Relaxed structures: W2S3Se

In W2S3Se, one W atom in 8 (next to 3 S and 3 Se) was replaced by Ta or Bi. All runs used one cell of 24 atoms, in which the atoms and the lattice relaxed.

Ta substituting for W (next to 3 S and 3 Se) in W2S3Se (P3m1), 1 in 8, spin-polarized, relaxed in PBE+D3(BJ) (VASP):
{"group": "P3m1", "cell": {"a": 6.415, "c": 12.181}, "sites": [["S", "1a", 0, 0, 0.119], ["S", "1a", 0, 0, 0.3742], ["S", "1b", "1/3", "2/3", 0.8839], ["S", "3d", 0.0001, 0.5001, 0.3741], ["S", "3d", 0.3377, 0.1689, 0.8856], ["S", "3d", 0.5001, 0.0003, 0.1188], ["Se", "1b", "1/3", "2/3", 0.6177], ["Se", "3d", 0.3365, 0.1682, 0.616], ["Ta", "1a", 0, 0, 0.7594], ["W", "1b", "1/3", "2/3", 0.2462], ["W", "3d", 0.3334, 0.1667, 0.2464], ["W", "3d", 0.5005, 0.0009, 0.7588]]}

Bi substituting for W (next to 3 S and 3 Se) in W2S3Se (P3m1), 1 in 8, relaxed in PBE+D3(BJ) (VASP):
{"group": "P3m1", "cell": {"a": 6.555, "c": 12.195}, "sites": [["Bi", "1a", 0, 0, 0.7669], ["S", "1a", 0, 0, 0.121], ["S", "1a", 0, 0, 0.3724], ["S", "1b", "1/3", "2/3", 0.8755], ["S", "3d", 0, 0.5, 0.3726], ["S", "3d", 0.0003, 0.5001, 0.1212], ["S", "3d", 0.3699, 0.185, 0.8916], ["Se", "1b", "1/3", "2/3", 0.6211], ["Se", "3d", 0.3574, 0.1787, 0.6101], ["W", "1b", "1/3", "2/3", 0.247], ["W", "3d", 0.3334, 0.1667, 0.2468], ["W", "3d", 0.5056, 0.0112, 0.7564]]}
